Relaxed structures: NaAlSi

In NaAlSi, one Al atom in 8 was replaced by Ga, Ge or Sn. All runs used one cell of 24 atoms, in which the atoms and the lattice relaxed.

Ga substituting for Al in NaAlSi (P4/nmm), 1 in 8, relaxed in r2SCAN (VASP):
{"group": "I-4m2", "cell": {"a": 8.219, "c": 14.606}, "sites": [["Al", "2b", 0, 0, 0.5], ["Al", "4f", 0, 0.5, 0.0011], ["Al", "8g", 0.2491, 0.2491, 0.5], ["Ga", "2a", 0, 0, 0], ["Na", "8i", 0, 0.2484, 0.1806], ["Na", "8i", 0, 0.2498, 0.6818], ["Si", "8i", 0, 0.2496, 0.3953], ["Si", "8i", 0, 0.2519, 0.8962]]}

Ga substituting for Al in NaAlSi (P4/nmm), 1 in 8, relaxed in PBEsol (GPAW):
{"group": "I-4m2", "cell": {"a": 8.223, "c": 14.62}, "sites": [["Al", "2b", 0, 0, 0.5], ["Al", "4f", 0, 0.5, 0.0013], ["Al", "8g", 0.2491, 0.2491, 0.5], ["Ga", "2a", 0, 0, 0], ["Na", "8i", 0, 0.2484, 0.1808], ["Na", "8i", 0, 0.2499, 0.6819], ["Si", "8i", 0, 0.2496, 0.3943], ["Si", "8i", 0, 0.2528, 0.8952]]}

Ge substituting for Al in NaAlSi (P4/nmm), 1 in 8, relaxed in r2SCAN (VASP):
{"group": "I-4m2", "cell": {"a": 8.261, "c": 14.542}, "sites": [["Al", "2b", 0, 0, 0.5], ["Al", "4f", 0, 0.5, 0.0035], ["Al", "8g", 0.246, 0.246, 0.5], ["Ge", "2a", 0, 0, 0], ["Na", "8i", 0, 0.2484, 0.1804], ["Na", "8i", 0, 0.2494, 0.6815], ["Si", "8i", 0, 0.2486, 0.3943], ["Si", "8i", 0, 0.2526, 0.8977]]}

Ge substituting for Al in NaAlSi (P4/nmm), 1 in 8, relaxed in PBEsol (GPAW):
{"group": "I-4m2", "cell": {"a": 8.253, "c": 14.564}, "sites": [["Al", "2b", 0, 0, 0.5], ["Al", "4f", 0, 0.5, 0.003], ["Al", "8g", 0.2464, 0.2464, 0.5], ["Ge", "2a", 0, 0, 0], ["Na", "8i", 0, 0.2492, 0.1807], ["Na", "8i", 0, 0.2492, 0.6824], ["Si", "8i", 0, 0.2485, 0.3935], ["Si", "8i", 0, 0.2529, 0.8967]]}

Sn substituting for Al in NaAlSi (P4/nmm), 1 in 8, relaxed in r2SCAN (VASP):
{"group": "I-4m2", "cell": {"a": 8.347, "c": 14.578}, "sites": [["Al", "2b", 0, 0, 0.5], ["Al", "4f", 0, 0.5, 0.0049], ["Al", "8g", 0.2438, 0.2438, 0.5], ["Na", "8i", 0, 0.2473, 0.6818], ["Na", "8i", 0, 0.2503, 0.1809], ["Si", "8i", 0, 0.2481, 0.3945], ["Si", "8i", 0, 0.264, 0.8954], ["Sn", "2a", 0, 0, 0]]}

Sn substituting for Al in NaAlSi (P4/nmm), 1 in 8, relaxed in PBEsol (GPAW):
{"group": "I-4m2", "cell": {"a": 8.333, "c": 14.588}, "sites": [["Al", "2b", 0, 0, 0.5], ["Al", "4f", 0, 0.5, 0.0057], ["Al", "8g", 0.2439, 0.2439, 0.5], ["Na", "8i", 0, 0.247, 0.6825], ["Na", "8i", 0, 0.2499, 0.1812], ["Si", "8i", 0, 0.2477, 0.3933], ["Si", "8i", 0, 0.2647, 0.8949], ["Sn", "2a", 0, 0, 0]]}
